Relaxed structures: ScO

In ScO, every Sc atom was replaced by Y or Lu. Each began in the structure of ScO, and the atoms and the lattice relaxed within its symmetry.

ScO (P63/mmc), relaxed in r2SCAN (our DFT code):
{"group": "P6_3/mmc", "cell": {"a": 3.097, "c": 5.325}, "sites": [["O", "2a", 0, 0, 0], ["Sc", "2c", "1/3", "2/3", 0.25]]}

ScO (P63/mmc), relaxed in optB86b-vdW (VASP):
{"group": "P6_3/mmc", "cell": {"a": 3.095, "c": 5.328}, "sites": [["O", "2a", 0, 0, 0], ["Sc", "2c", "1/3", "2/3", 0.25]]}

ScO (P63/mmc), relaxed in MS-B86bl (VASP):
{"group": "P6_3/mmc", "cell": {"a": 3.13, "c": 5.38}, "sites": [["O", "2a", 0, 0, 0], ["Sc", "2c", "1/3", "2/3", 0.25]]}

ScO (P63/mmc), relaxed in LAK (VASP):
{"group": "P6_3/mmc", "cell": {"a": 3.134, "c": 5.406}, "sites": [["O", "2a", 0, 0, 0], ["Sc", "2c", "1/3", "2/3", 0.25]]}

ScO (P63/mmc), relaxed in HSE06 (our DFT code):
{"group": "P6_3/mmc", "cell": {"a": 3.095, "c": 5.291}, "sites": [["O", "2a", 0, 0, 0], ["Sc", "2c", "1/3", "2/3", 0.25]]}

YO (P63/mmc), relaxed in r2SCAN (our DFT code):
{"group": "P6_3/mmc", "cell": {"a": 3.382, "c": 5.672}, "sites": [["O", "2a", 0, 0, 0], ["Y", "2c", "1/3", "2/3", 0.25]]}

YO (P63/mmc), relaxed in PBEsol (our DFT code):
{"group": "P6_3/mmc", "cell": {"a": 3.356, "c": 5.612}, "sites": [["O", "2a", 0, 0, 0], ["Y", "2c", "1/3", "2/3", 0.25]]}

YO (P63/mmc), relaxed in optB86b-vdW (VASP):
{"group": "P6_3/mmc", "cell": {"a": 3.372, "c": 5.66}, "sites": [["O", "2a", 0, 0, 0], ["Y", "2c", "1/3", "2/3", 0.25]]}

YO (P63/mmc), relaxed in MS-B86bl (VASP):
{"group": "P6_3/mmc", "cell": {"a": 3.405, "c": 5.693}, "sites": [["O", "2a", 0, 0, 0], ["Y", "2c", "1/3", "2/3", 0.25]]}

YO (P63/mmc), relaxed in LAK (VASP):
{"group": "P6_3/mmc", "cell": {"a": 3.424, "c": 5.752}, "sites": [["O", "2a", 0, 0, 0], ["Y", "2c", "1/3", "2/3", 0.25]]}

YO (P63/mmc), relaxed in HSE06 (our DFT code):
{"group": "P6_3/mmc", "cell": {"a": 3.372, "c": 5.641}, "sites": [["O", "2a", 0, 0, 0], ["Y", "2c", "1/3", "2/3", 0.25]]}

LuO (P63/mmc), relaxed in r2SCAN (our DFT code):
{"group": "P6_3/mmc", "cell": {"a": 3.296, "c": 5.525}, "sites": [["Lu", "2c", "1/3", "2/3", 0.25], ["O", "2a", 0, 0, 0]]}

LuO (P63/mmc), relaxed in PBEsol (our DFT code):
{"group": "P6_3/mmc", "cell": {"a": 3.279, "c": 5.474}, "sites": [["Lu", "2c", "1/3", "2/3", 0.25], ["O", "2a", 0, 0, 0]]}

LuO (P63/mmc), relaxed in optB86b-vdW (VASP):
{"group": "P6_3/mmc", "cell": {"a": 3.295, "c": 5.531}, "sites": [["Lu", "2c", "1/3", "2/3", 0.25], ["O", "2a", 0, 0, 0]]}

LuO (P63/mmc), relaxed in MS-B86bl (VASP):
{"group": "P6_3/mmc", "cell": {"a": 3.321, "c": 5.557}, "sites": [["Lu", "2c", "1/3", "2/3", 0.25], ["O", "2a", 0, 0, 0]]}

LuO (P63/mmc), relaxed in LAK (VASP):
{"group": "P6_3/mmc", "cell": {"a": 3.334, "c": 5.606}, "sites": [["Lu", "2c", "1/3", "2/3", 0.25], ["O", "2a", 0, 0, 0]]}

LuO (P63/mmc), relaxed in HSE06 (our DFT code):
{"group": "P6_3/mmc", "cell": {"a": 3.31, "c": 5.543}, "sites": [["Lu", "2c", "1/3", "2/3", 0.25], ["O", "2a", 0, 0, 0]]}

LuO (P63/mmc), held on the lattice of ScO, relaxed in r2SCAN (our DFT code):
{"group": "P6_3/mmc", "cell": {"a": 3.097, "c": 5.325}, "sites": [["Lu", "2c", "1/3", "2/3", 0.25], ["O", "2a", 0, 0, 0]]}

LuO (P63/mmc), held on the lattice of ScO, relaxed in PBEsol (our DFT code):
{"group": "P6_3/mmc", "cell": {"a": 3.077, "c": 5.275}, "sites": [["Lu", "2c", "1/3", "2/3", 0.25], ["O", "2a", 0, 0, 0]]}

LuO (P63/mmc), held on the lattice of ScO, relaxed in optB86b-vdW (VASP):
{"group": "P6_3/mmc", "cell": {"a": 3.095, "c": 5.328}, "sites": [["Lu", "2c", "1/3", "2/3", 0.25], ["O", "2a", 0, 0, 0]]}

LuO (P63/mmc), held on the lattice of ScO, relaxed in MS-B86bl (VASP):
{"group": "P6_3/mmc", "cell": {"a": 3.13, "c": 5.38}, "sites": [["Lu", "2c", "1/3", "2/3", 0.25], ["O", "2a", 0, 0, 0]]}

LuO (P63/mmc), held on the lattice of ScO, relaxed in LAK (VASP):
{"group": "P6_3/mmc", "cell": {"a": 3.134, "c": 5.406}, "sites": [["Lu", "2c", "1/3", "2/3", 0.25], ["O", "2a", 0, 0, 0]]}

LuO (P63/mmc), held on the lattice of ScO, relaxed in HSE06 (our DFT code):
{"group": "P6_3/mmc", "cell": {"a": 3.095, "c": 5.291}, "sites": [["Lu", "2c", "1/3", "2/3", 0.25], ["O", "2a", 0, 0, 0]]}
